Tetragonal Ge2SnTiO6 from first principles

This crystal was built from Pb2ZrTiO6 (Pmmm; itself made from PbTiO3 by substitution) by replacing Zr by Sn, then replacing Pb by Ge.

How was it computed?
VASP relaxed the cell in PBE, with PBE PAW potentials (O, Ti_sv, Ge_d, Sn_d), a 520 eV cutoff, Gaussian smearing of 0.02 eV. That geometry also served for the hybrid HSE06 (VASP) and r2SCAN (GPAW). A copy was also relaxed with the machine-learned potential SevenNet-0.

Computing times, on virtual CPUs of a shared server
Method | k-points | One run
PBE (VASP) | 7×7×3 | not given
r2SCAN (GPAW) | 7×7×3 | 5.8 min on 4 CPUs
HSE06 (VASP) | 4×4×2 | not given
SevenNet-0 | n/a | under 1 s on 1 CPU
One run is the wall time to compute the 10-atom cell from scratch, at fixed geometry with those k-points, plus any analysis of its bands, orbitals and charges, which differs between methods.

A machine-learned potential finds that this structure, once disturbed, distorts and gains at least 253 meV per atom.

Where are the atoms?
The crystal is tetragonal (P4/mmm). Its primitive cell in POSCAR format:
Ge2SnTiO6
1.0
3.9843 0 0
0 3.9843 0
0 0 7.9056
O Ti Sn Ge
6 1 1 2
Direct
0.5 0.5 0.7601
0.5 0 0
0 0.5 0
0.5 0.5 0.2399
0.5 0 0.5
0 0.5 0.5
0.5 0.5 0
0.5 0.5 0.5
0 0 0.7666
0 0 0.2334

Ti has 6 O at 1.90 to 1.99 Å; Sn has 6 O at 1.99 to 2.06 Å.

What does the calculation predict?
Band gap (eV): PBE gives 1.46, HSE06 gives 2.71, r2SCAN gives 1.76
Formation energy (eV/atom): PBE gives −1.487, SevenNet-0 gives −1.460
Volume per atom (Å³): PBE gives 12.55, SevenNet-0 gives 12.53
Harmonic-mean electron mass (m_e): PBE gives 0.288
Mean electronic permittivity: PBE gives 8.33
Highest TO phonon at Γ (cm⁻¹): PBE gives 792, SevenNet-0 gives 865

In PBE the gap is indirect; the valence edge is mainly O p; the conduction edge is mainly Ge p.

What is known of its stability?
At 0 K, PBE finds it unstable, with imaginary vibration at the zone centre (down to 239i cm⁻¹).